Relaxed structures: InGaSTe

Hydrostatic pressure was applied to InGaSTe. The atoms and the lattice relaxed at each pressure.

InGaSTe (Fmmm), unstable to distortion according to a learned potential, relaxed in PBEsol (GPAW) (doubtful: the k-mesh, or the interpolation on it, may be too coarse):
{"group": "Fmmm", "cell": {"a": 6.849, "b": 10.605, "c": 11.136}, "sites": [["Ga", "8f", 0.25, 0.25, 0.25], ["In", "8g", 0.2356, 0, 0], ["S", "8h", 0, 0.1806, 0], ["Te", "8i", 0, 0, 0.3073]]}

InGaSTe (Fmmm), unstable to distortion according to a learned potential, relaxed in LDA (CP2K) (doubtful: the k-mesh, or the interpolation on it, may be too coarse):
{"group": "Fmmm", "cell": {"a": 6.846, "b": 10.472, "c": 11.151}, "sites": [["Ga", "8f", 0.25, 0.25, 0.25], ["In", "8g", 0.2355, 0, 0], ["S", "8h", 0, 0.1816, 0], ["Te", "8i", 0, 0, 0.308]]}

InGaSTe (Fmmm), at 1 GPa, relaxed in r2SCAN (VASP):
{"group": "Fmmm", "cell": {"a": 6.91, "b": 10.878, "c": 11.419}, "sites": [["Ga", "8f", 0.25, 0.25, 0.25], ["In", "8g", 0.2349, 0, 0], ["S", "8h", 0, 0.1744, 0], ["Te", "8i", 0, 0, 0.3138]]}

InGaSTe (Fmmm), at 1 GPa, relaxed in PBEsol (GPAW) (doubtful: the k-mesh, or the interpolation on it, may be too coarse):
{"group": "Fmmm", "cell": {"a": 6.856, "b": 10.284, "c": 10.995}, "sites": [["Ga", "8f", 0.25, 0.25, 0.25], ["In", "8g", 0.236, 0, 0], ["S", "8h", 0, 0.1859, 0], ["Te", "8i", 0, 0, 0.3041]]}

InGaSTe (Fmmm), at 1 GPa, relaxed in LDA (CP2K) (doubtful: the k-mesh, or the interpolation on it, may be too coarse):
{"group": "Fmmm", "cell": {"a": 6.84, "b": 10.236, "c": 11.021}, "sites": [["Ga", "8f", 0.25, 0.25, 0.25], ["In", "8g", 0.2358, 0, 0], ["S", "8h", 0, 0.1857, 0], ["Te", "8i", 0, 0, 0.3053]]}

InGaSTe (Fmmm), at 2 GPa, relaxed in r2SCAN (VASP) (doubtful: the k-mesh, or the interpolation on it, may be too coarse):
{"group": "Fmmm", "cell": {"a": 6.873, "b": 10.744, "c": 11.269}, "sites": [["Ga", "8f", 0.25, 0.25, 0.25], ["In", "8g", 0.2349, 0, 0], ["S", "8h", 0, 0.1769, 0], ["Te", "8i", 0, 0, 0.3118]]}

InGaSTe (Fmmm), at 2 GPa, relaxed in PBEsol (GPAW) (doubtful: the k-mesh, or the interpolation on it, may be too coarse):
{"group": "Fmmm", "cell": {"a": 6.821, "b": 10.197, "c": 10.881}, "sites": [["Ga", "8f", 0.25, 0.25, 0.25], ["In", "8g", 0.236, 0, 0], ["S", "8h", 0, 0.188, 0], ["Te", "8i", 0, 0, 0.3024]]}

InGaSTe (Fmmm), at 2 GPa, relaxed in LDA (CP2K) (doubtful: the k-mesh, or the interpolation on it, may be too coarse):
{"group": "Fmmm", "cell": {"a": 6.808, "b": 10.144, "c": 10.913}, "sites": [["Ga", "8f", 0.25, 0.25, 0.25], ["In", "8g", 0.2359, 0, 0], ["S", "8h", 0, 0.1878, 0], ["Te", "8i", 0, 0, 0.3037]]}

InGaSTe (Fmmm), at 3 GPa, relaxed in r2SCAN (VASP) (doubtful: the k-mesh, or the interpolation on it, may be too coarse):
{"group": "Fmmm", "cell": {"a": 6.848, "b": 10.573, "c": 11.145}, "sites": [["Ga", "8f", 0.25, 0.25, 0.25], ["In", "8g", 0.235, 0, 0], ["S", "8h", 0, 0.18, 0], ["Te", "8i", 0, 0, 0.3098]]}

InGaSTe (Fmmm), at 3 GPa, relaxed in PBEsol (GPAW) (doubtful: the k-mesh, or the interpolation on it, may be too coarse):
{"group": "Fmmm", "cell": {"a": 6.799, "b": 10.059, "c": 10.789}, "sites": [["Ga", "8f", 0.25, 0.25, 0.25], ["In", "8g", 0.2363, 0, 0], ["S", "8h", 0, 0.1909, 0], ["Te", "8i", 0, 0, 0.3003]]}

InGaSTe (Fmmm), at 3 GPa, relaxed in LDA (CP2K) (doubtful: the k-mesh, or the interpolation on it, may be too coarse):
{"group": "Fmmm", "cell": {"a": 6.791, "b": 10.004, "c": 10.821}, "sites": [["Ga", "8f", 0.25, 0.25, 0.25], ["In", "8g", 0.2362, 0, 0], ["S", "8h", 0, 0.1906, 0], ["Te", "8i", 0, 0, 0.3016]]}

InGaSTe (Fmmm), at 4 GPa, relaxed in r2SCAN (VASP) (doubtful: the k-mesh, or the interpolation on it, may be too coarse):
{"group": "Fmmm", "cell": {"a": 6.861, "b": 10.27, "c": 11.047}, "sites": [["Ga", "8f", 0.25, 0.25, 0.25], ["In", "8g", 0.2358, 0, 0], ["S", "8h", 0, 0.1846, 0], ["Te", "8i", 0, 0, 0.3069]]}

InGaSTe (Fmmm), at 4 GPa, relaxed in PBEsol (GPAW) (doubtful: the k-mesh, or the interpolation on it, may be too coarse):
{"group": "Fmmm", "cell": {"a": 6.806, "b": 9.869, "c": 10.699}, "sites": [["Ga", "8f", 0.25, 0.25, 0.25], ["In", "8g", 0.2366, 0, 0], ["S", "8h", 0, 0.1946, 0], ["Te", "8i", 0, 0, 0.2982]]}

InGaSTe (Fmmm), at 4 GPa, relaxed in LDA (CP2K) (doubtful: the k-mesh, or the interpolation on it, may be too coarse):
{"group": "Fmmm", "cell": {"a": 6.796, "b": 9.826, "c": 10.74}, "sites": [["Ga", "8f", 0.25, 0.25, 0.25], ["In", "8g", 0.2365, 0, 0], ["S", "8h", 0, 0.1939, 0], ["Te", "8i", 0, 0, 0.2995]]}
